Relaxed structures: Ca2Cu4Zn3Al

One point defect at a time was put into Ca2Cu4Zn3Al: Cu-on-Zn antisite (4-fold site); Cu-on-Zn antisite (5-fold site). The perfect cell has 30 atoms. Its lattice was held, and the atoms relaxed.

Ca2Cu4Zn3Al (P-4m2), relaxed in r2SCAN+rVV10:
{"group": "P-4m2", "cell": {"a": 3.966, "c": 10.84}, "sites": [["Al", "1d", 0, 0, 0.5], ["Ca", "2g", 0, 0.5, 0.2497], ["Cu", "1a", 0, 0, 0], ["Cu", "1b", 0.5, 0.5, 0], ["Cu", "2g", 0, 0.5, 0.6406], ["Zn", "1c", 0.5, 0.5, 0.5], ["Zn", "2g", 0, 0.5, 0.8678]]}

A neutral Cu-on-Zn antisite (4-fold site) in Ca2Cu4Zn3Al (P-4m2), 30-atom cell, relaxed in r2SCAN:
{"group": "C222", "cell": {"a": 5.638, "b": 16.914, "c": 10.872}, "sites": [["Al", "2d", 0, 0, 0.5], ["Al", "4h", 0, 0.3394, 0.5], ["Ca", "4k", 0.25, 0.25, 0.2543], ["Ca", "8l", 0.2494, 0.4173, 0.7511], ["Cu", "2a", 0, 0, 0], ["Cu", "2b", 0, 0.5, 0], ["Cu", "2c", 0, 0.5, 0.5], ["Cu", "4g", 0, 0.1699, 0], ["Cu", "4g", 0, 0.33, 0], ["Cu", "4k", 0.25, 0.25, 0.6344], ["Cu", "8l", 0.249, 0.0815, 0.3582], ["Zn", "4h", 0, 0.1652, 0.5], ["Zn", "4k", 0.25, 0.25, 0.8623], ["Zn", "8l", 0.2499, 0.0848, 0.13]]}

A neutral Cu-on-Zn antisite (4-fold site) in Ca2Cu4Zn3Al (P-4m2), 30-atom cell, relaxed in PBEsol:
{"group": "C222", "cell": {"a": 5.582, "b": 16.746, "c": 10.862}, "sites": [["Al", "2d", 0, 0, 0.5], ["Al", "4h", 0, 0.339, 0.5], ["Ca", "4k", 0.25, 0.25, 0.2534], ["Ca", "8l", 0.2491, 0.4172, 0.7509], ["Cu", "2a", 0, 0, 0], ["Cu", "2b", 0, 0.5, 0], ["Cu", "2c", 0, 0.5, 0.5], ["Cu", "4g", 0, 0.1693, 0], ["Cu", "4g", 0, 0.3308, 0], ["Cu", "4k", 0.25, 0.25, 0.6362], ["Cu", "8l", 0.2488, 0.0816, 0.3576], ["Zn", "4h", 0, 0.1658, 0.5], ["Zn", "4k", 0.25, 0.25, 0.862], ["Zn", "8l", 0.2496, 0.0845, 0.1318]]}

A neutral Cu-on-Zn antisite (4-fold site) in Ca2Cu4Zn3Al (P-4m2), 30-atom cell, relaxed in r2SCAN+rVV10:
{"group": "C222", "cell": {"a": 5.608, "b": 16.824, "c": 10.84}, "sites": [["Al", "2d", 0, 0, 0.5], ["Al", "4h", 0, 0.3395, 0.5], ["Ca", "4k", 0.25, 0.25, 0.2541], ["Ca", "8l", 0.2493, 0.4173, 0.7515], ["Cu", "2a", 0, 0, 0], ["Cu", "2b", 0, 0.5, 0], ["Cu", "2c", 0, 0.5, 0.5], ["Cu", "4g", 0, 0.17, 0], ["Cu", "4g", 0, 0.33, 0], ["Cu", "4k", 0.25, 0.25, 0.6348], ["Cu", "8l", 0.2487, 0.0815, 0.3576], ["Zn", "4h", 0, 0.1653, 0.5], ["Zn", "4k", 0.25, 0.25, 0.8621], ["Zn", "8l", 0.2498, 0.0848, 0.13]]}

A neutral Cu-on-Zn antisite (5-fold site) in Ca2Cu4Zn3Al (P-4m2), 30-atom cell, relaxed in r2SCAN:
30
Lattice="-3.9867 3.9867 0 -7.9734 -3.9867 0 0 0 10.8723" pbc="T T T"
Cu -3.987 0 0.014
Cu -5.98 1.993 0.013
Zn -9.967 0 1.436
Zn -5.998 -0.017 1.416
Zn -1.975 0.017 1.416
Ca -3.987 -1.992 2.683
Ca -3.986 1.992 2.683
Ca -7.973 -1.993 2.756
Cu -9.967 0 3.916
Cu -5.969 0.014 3.903
Cu -2.005 -0.014 3.903
Zn -5.957 -1.986 5.431
Al -7.964 0.033 5.434
Zn -2.017 1.986 5.431
Al -3.996 3.954 5.434
Al -3.987 0 5.454
Zn -5.98 1.993 5.457
Cu -7.973 -1.993 6.902
Cu -3.978 -1.983 7.005
Cu -3.995 1.983 7.005
Ca -9.967 0 8.163
Ca -5.993 -0.011 8.2
Ca -1.98 0.011 8.2
Cu -7.973 -1.993 9.299
Zn -8.003 1.964 9.51
Zn -3.957 2.022 9.51
Cu -7.958 -3.867 10.846
Cu -9.849 -1.979 10.846
Cu -6.098 -2.007 10.846
Cu -7.989 -0.12 10.846

A neutral Cu-on-Zn antisite (5-fold site) in Ca2Cu4Zn3Al (P-4m2), 30-atom cell, relaxed in PBEsol:
30
Lattice="-3.9471 3.9471 0 -7.8942 -3.9471 0 0 0 10.8618" pbc="T T T"
Cu -3.947 0 0.014
Cu -5.921 1.974 0.013
Zn -9.868 0 1.447
Zn -5.939 -0.016 1.434
Zn -1.956 0.016 1.434
Ca -7.894 -1.974 2.741
Ca -3.948 -1.972 2.682
Ca -3.947 1.972 2.682
Cu -9.868 0 3.9
Cu -5.912 0.012 3.892
Cu -1.982 -0.012 3.892
Zn -5.904 -1.969 5.427
Al -7.889 0.023 5.43
Al -3.947 0 5.446
Zn -5.921 1.974 5.448
Zn -1.99 1.969 5.427
Al -3.953 3.924 5.43
Cu -7.894 -1.974 6.921
Cu -3.94 -1.965 6.997
Cu -3.954 1.965 6.997
Ca -9.868 0 8.169
Ca -5.937 -0.016 8.192
Ca -1.957 0.016 8.192
Cu -7.894 -1.974 9.303
Zn -7.914 1.954 9.468
Zn -3.927 1.993 9.468
Cu -7.881 -3.852 10.835
Cu -9.774 -1.962 10.836
Cu -6.015 -1.985 10.836
Cu -7.907 -0.096 10.835

A neutral Cu-on-Zn antisite (5-fold site) in Ca2Cu4Zn3Al (P-4m2), 30-atom cell, relaxed in r2SCAN+rVV10:
30
Lattice="-3.9655 3.9655 0 -7.9311 -3.9655 0 0 0 10.8397" pbc="T T T"
Cu -3.966 0 0.013
Cu -5.948 1.983 0.013
Zn -9.914 0 1.437
Zn -5.968 -0.018 1.413
Zn -1.963 0.018 1.413
Ca -7.931 -1.983 2.745
Ca -3.966 -1.981 2.672
Ca -3.965 1.981 2.672
Cu -9.914 0 3.901
Cu -5.937 0.014 3.885
Cu -1.994 -0.014 3.885
Zn -5.926 -1.975 5.415
Al -7.921 0.032 5.418
Al -3.966 0 5.437
Zn -5.948 1.983 5.44
Zn -2.005 1.975 5.415
Al -3.976 3.933 5.418
Cu -7.931 -1.983 6.889
Cu -3.956 -1.972 6.988
Cu -3.975 1.972 6.988
Ca -9.914 0 8.141
Ca -5.961 -0.012 8.178
Ca -1.97 0.012 8.178
Cu -7.931 -1.983 9.275
Zn -7.959 1.956 9.476
Zn -3.937 2.01 9.476
Cu -7.914 -3.853 10.814
Cu -9.803 -1.967 10.814
Cu -6.06 -1.999 10.814
Cu -7.949 -0.113 10.814
